B2NP (Cmm2)

The starting structure is that of BN (Fmm2), with 1/2 of the N replaced by P in one ordered arrangement.

How was it computed?
VASP relaxed the cell in r2SCAN+D3(BJ), with PBE PAW potentials (B, N, P), a 520 eV cutoff, Gaussian smearing of 0.1 eV. That geometry also served for G0W0@PBE (VASP). A copy was also relaxed with PBE+D3(BJ) (GPAW).

Computing times, on virtual CPUs of a shared server
Method | k-points | One run
r2SCAN+D3(BJ) (VASP) | 14×14×7 | not given
r2SCAN+D3(BJ) (GPAW) | 14×14×7 | 3 min on 8 CPUs
PBE+D3(BJ) (GPAW) | 14×14×7 | 5.1 min on 2 CPUs
r2SCAN (VASP) | 14×14×7 | not given
HSE06@PBE (GPAW) | 8×8×4 | 6.7 min on 2 CPUs
G0W0@PBE (VASP) | 6×6×3 | not given
One run is the wall time to compute the 4-atom cell from scratch, at fixed geometry with those k-points, plus any analysis of its bands, orbitals and charges, which differs between methods.

A machine-learned potential finds that this structure, once disturbed, distorts and gains at least 172 meV per atom. The G0W0@PBE gap is rough, as its k-mesh is coarse. The formation energy's elemental references include orthorhombic P. In r2SCAN+D3(BJ), the valence edge lies off the points of symmetry and was only roughly located, which at times puts the hole mass 10% or more off.

Where are the atoms?
The crystal is orthorhombic (Cmm2). Its primitive cell in fractional coordinates:
a, b, c = 3.895, 3.895, 5.021 Å; α, β, γ = 90°, 90°, 137.53°
B 0 0 0.9606
B 0.5 0.5 0.5432
N 0.5 0.5 0.8326
P 0 0 0.3302

What does the calculation predict?
Property | Method and value
Band gap (eV) | r2SCAN+D3(BJ) gives 1.01, G0W0@PBE gives 1.53, PBE+D3(BJ) gives 0.55
Formation energy (eV/atom) | r2SCAN+D3(BJ) gives −0.321, PBE+D3(BJ) gives −0.214
Volume per atom (Å³) | r2SCAN+D3(BJ) gives 12.86, PBE+D3(BJ) gives 12.52
Harmonic-mean electron mass (m_e) | r2SCAN+D3(BJ) gives 0.416, PBE+D3(BJ) gives 0.424
Harmonic-mean hole mass (m_e) | r2SCAN+D3(BJ) gives 0.50, PBE+D3(BJ) gives 0.46

In r2SCAN+D3(BJ) the gap is indirect; the valence edge is mainly P p and N p. The tight-binding model GFN1-xTB disagrees on the harmonic-mean electron mass, giving 0.791 m_e.

What is known of its stability?
At 0 K, PBE+D3(BJ) finds it unstable against strain.